Crystal record: TiFe2Sn (P4/mmm)

TiFe2Sn was modelled from TiFe2Al (P4/mmm) by replacing Al by Sn.

VASP relaxed the cell in PBEsol, with PBE PAW potentials (Ti_sv, Fe, Sn_d), a 450 eV cutoff, Gaussian smearing of 0.1 eV. A copy was also relaxed with the machine-learned potential MACE-MPA-0, r2SCAN (our DFT code) and rVV10 (our DFT code).

Computing times, on virtual CPUs of a shared AMD EPYC server
Method | k-points | One run
PBEsol (VASP) | 10×10×14 | not given
rVV10 (our DFT code) | 10×10×14 | 21 s on 1 CPU
r2SCAN (our DFT code) | 10×10×14 | 19 s on 1 CPU
HSE06 (VASP) | 6×6×8 | not given
RPA@PBEsol (VASP) | n/a | not given
MACE-MPA-0 | n/a | under 1 s on 1 CPU
PBEsol+DMFT (w2dynamics) | 20×14×14 | not given
One run is the wall time to compute the 4-atom cell from scratch, at fixed geometry with those k-points, plus any analysis of its bands, orbitals and charges, which differs between methods. The RPA's time for a cell covers about twenty starts of its program, on the primitive cell and several k-meshes, which count as one run. DMFT's k-points and times are for primitive cells, which can have fewer atoms, and one run covers its bands and all the iterations of its loop.

The properties listed below are for a state with no moment on Fe.

The crystal is tetragonal (P4/mmm). Its primitive cell in extended XYZ format, in Å:
4
Lattice="4.1592 0 0 0 4.1592 0 0 0 3.0801" pbc="T T T"
Sn 2.08 2.08 0
Ti 0 0 0
Fe 0 2.08 1.54
Fe 2.08 0 1.54

At 0 K, PBEsol finds no imaginary vibration at the zone centre. The RPA's numerical error is about 5 meV per atom in a crystal with a clear gap and 15 in one without (40 in a magnetic metal), or at times three times that, so it doesn't resolve smaller differences. Its formation energies count from magnetic elements whose own energies can be 0.1 to 0.2 eV per atom off. In RPA@PBEsol (VASP), at the PBEsol geometry and so with some strain energy, this crystal's formation energy from the elements is −0.172 eV/atom.

Formation energy (eV/atom): PBEsol gives −0.276, MACE-MPA-0 gives −0.140, r2SCAN gives 0.039, rVV10 gives −0.151
Volume per atom (Å³): PBEsol gives 13.32, MACE-MPA-0 gives 14.14, r2SCAN gives 13.54, rVV10 gives 14.05
Bulk modulus (GPa): PBEsol gives 201, MACE-MPA-0 gives 137, r2SCAN gives 198, rVV10 gives 179
Shear modulus (GPa): PBEsol gives 112, MACE-MPA-0 gives 74, r2SCAN gives 126, rVV10 gives 102
Debye temperature from elasticity (K): PBEsol gives 501, MACE-MPA-0 gives 412, r2SCAN gives 532, rVV10 gives 484
Highest TO phonon at Γ (cm⁻¹): PBEsol gives 304, MACE-MPA-0 gives 254, r2SCAN gives 305, rVV10 gives 292

It has no band gap in PBEsol. LDA in the program GPAW has no result, as it didn't converge within the allowed steps. The hybrid HSE06 in our DFT code has no result, as its electronic state failed the program's own checks. Dynamical mean-field theory (PBEsol+DMFT in w2dynamics; U = 6.6 eV and J = 0.82 eV on Fe d; U = 3.7 eV and J = 0.57 eV on Ti d) describes the paramagnet at 600 K. Such results depend on U and J. The paramagnet is a Fermi liquid. It has a mass enhancement of 1.5 and no large unscreened d moment.

A sample of this composition has been made, with a cell that fits Fm-3m (Chaudhuri et al., 2021).